Relaxed structures: CoNi3

One point defect at a time was put into CoNi3: Ni-on-Co antisite; Ni vacancy (next to 12 Ni). The perfect cell has 36 atoms. Its lattice was held, and the atoms relaxed.

A neutral Ni-on-Co antisite in CoNi3 (P-6m2), 36-atom cell, spin-polarized, relaxed in r2SCAN:
{"group": "P-6m2", "cell": {"a": 7.381, "c": 8.072}, "sites": [["Co", "1c", "1/3", "2/3", 0], ["Co", "1e", "2/3", "1/3", 0], ["Co", "6l", 0.0003, 0.3334, 0], ["Ni", "1a", 0, 0, 0], ["Ni", "1b", 0, 0, 0.5], ["Ni", "1d", "1/3", "2/3", 0.5], ["Ni", "1f", "2/3", "1/3", 0.5], ["Ni", "6m", 0.0002, 0.3334, 0.5], ["Ni", "6n", 0.1109, 0.5554, 0.248], ["Ni", "6n", 0.1111, 0.2221, 0.2485], ["Ni", "6n", 0.4445, 0.2222, 0.2484]]}

A neutral Ni-on-Co antisite in CoNi3 (P-6m2), 36-atom cell, spin-polarized, relaxed in PBEsol:
{"group": "P-6m2", "cell": {"a": 7.351, "c": 8.001}, "sites": [["Co", "1c", "1/3", "2/3", 0], ["Co", "1e", "2/3", "1/3", 0], ["Co", "6l", 0.0003, 0.334, 0], ["Ni", "1a", 0, 0, 0], ["Ni", "1b", 0, 0, 0.5], ["Ni", "1d", "1/3", "2/3", 0.5], ["Ni", "1f", "2/3", "1/3", 0.5], ["Ni", "6m", 0.3335, 0, 0.5], ["Ni", "6n", 0.1111, 0.5555, 0.2474], ["Ni", "6n", 0.1111, 0.2223, 0.2481], ["Ni", "6n", 0.4444, 0.2222, 0.2475]]}

A neutral Ni vacancy (next to 12 Ni) in CoNi3 (P-6m2), 36-atom cell, spin-polarized, relaxed in r2SCAN:
{"group": "P-6m2", "cell": {"a": 7.381, "c": 8.072}, "sites": [["Co", "1a", 0, 0, 0], ["Co", "1c", "1/3", "2/3", 0], ["Co", "1e", "2/3", "1/3", 0], ["Co", "6l", 0.3328, 0.0001, 0], ["Ni", "1d", "1/3", "2/3", 0.5], ["Ni", "1f", "2/3", "1/3", 0.5], ["Ni", "6m", 0.3309, 0.0002, 0.5], ["Ni", "6n", 0.1098, 0.2196, 0.2516], ["Ni", "6n", 0.1114, 0.5557, 0.2492], ["Ni", "6n", 0.4434, 0.2217, 0.2491]]}

A neutral Ni vacancy (next to 12 Ni) in CoNi3 (P-6m2), 36-atom cell, spin-polarized, relaxed in PBEsol:
{"group": "P-6m2", "cell": {"a": 7.351, "c": 8.001}, "sites": [["Co", "1a", 0, 0, 0], ["Co", "1c", "1/3", "2/3", 0], ["Co", "1e", "2/3", "1/3", 0], ["Co", "6l", 0.0001, 0.3327, 0], ["Ni", "1d", "1/3", "2/3", 0.5], ["Ni", "1f", "2/3", "1/3", 0.5], ["Ni", "6m", 0.3308, 0.0002, 0.5], ["Ni", "6n", 0.1102, 0.2203, 0.2504], ["Ni", "6n", 0.1109, 0.5554, 0.2481], ["Ni", "6n", 0.4433, 0.2216, 0.2483]]}
